Relaxed structures: Al2SiO5

In Al2SiO5, a fraction x of the Al atoms was replaced by Ga. Every composition used one cell of 32 atoms with 8 of these sites, and the atoms and the lattice relaxed.

Al3GaSi2O10 (Pnn2), relaxed in PBEsol:
{"group": "Pnn2", "cell": {"a": 7.831, "b": 7.966, "c": 5.644}, "sites": [["Al", "2a", 0, 0, 0.7565], ["Al", "4c", 0.1294, 0.3622, 0.0005], ["Ga", "2a", 0, 0, 0.2412], ["O", "4c", 0.0742, 0.1402, 0.5068], ["O", "4c", 0.0776, 0.1395, 0.9907], ["O", "4c", 0.1035, 0.5995, 0.0036], ["O", "4c", 0.2315, 0.8647, 0.7607], ["O", "4c", 0.2351, 0.8669, 0.2382], ["Si", "4c", 0.2462, 0.749, 0.0007]]}

AlGa3Si2O10 (Pnn2), relaxed in PBEsol:
{"group": "Pnn2", "cell": {"a": 7.962, "b": 8.089, "c": 5.704}, "sites": [["Al", "2a", 0, 0, 0.2442], ["Ga", "2a", 0, 0, 0.759], ["Ga", "4c", 0.1329, 0.3589, 0.9991], ["O", "4c", 0.0778, 0.1375, 0.4936], ["O", "4c", 0.0798, 0.133, 0.0095], ["O", "4c", 0.1047, 0.6008, 0.9953], ["O", "4c", 0.2242, 0.8628, 0.2344], ["O", "4c", 0.2288, 0.8657, 0.7673], ["Si", "4c", 0.2455, 0.7467, 0.9992]]}

Ga2SiO5 (Pnnm), relaxed in r2SCAN:
{"group": "Pnnm", "cell": {"a": 7.982, "b": 8.121, "c": 5.743}, "sites": [["Ga", "4e", 0, 0, 0.2425], ["Ga", "4g", 0.1322, 0.3603, 0], ["O", "4g", 0.0771, 0.1397, 0.5], ["O", "4g", 0.0824, 0.1346, 0], ["O", "4g", 0.1058, 0.6016, 0], ["O", "8h", 0.2303, 0.8618, 0.2322], ["Si", "4g", 0.2469, 0.7462, 0]]}

Ga2SiO5 (Pnnm), relaxed in PBEsol:
{"group": "Pnnm", "cell": {"a": 7.987, "b": 8.143, "c": 5.764}, "sites": [["Ga", "4e", 0, 0, 0.2429], ["Ga", "4g", 0.1324, 0.3602, 0], ["O", "4g", 0.0765, 0.1401, 0.5], ["O", "4g", 0.0816, 0.1347, 0], ["O", "4g", 0.1055, 0.601, 0], ["O", "8h", 0.2302, 0.8626, 0.2325], ["Si", "4g", 0.2464, 0.7467, 0]]}
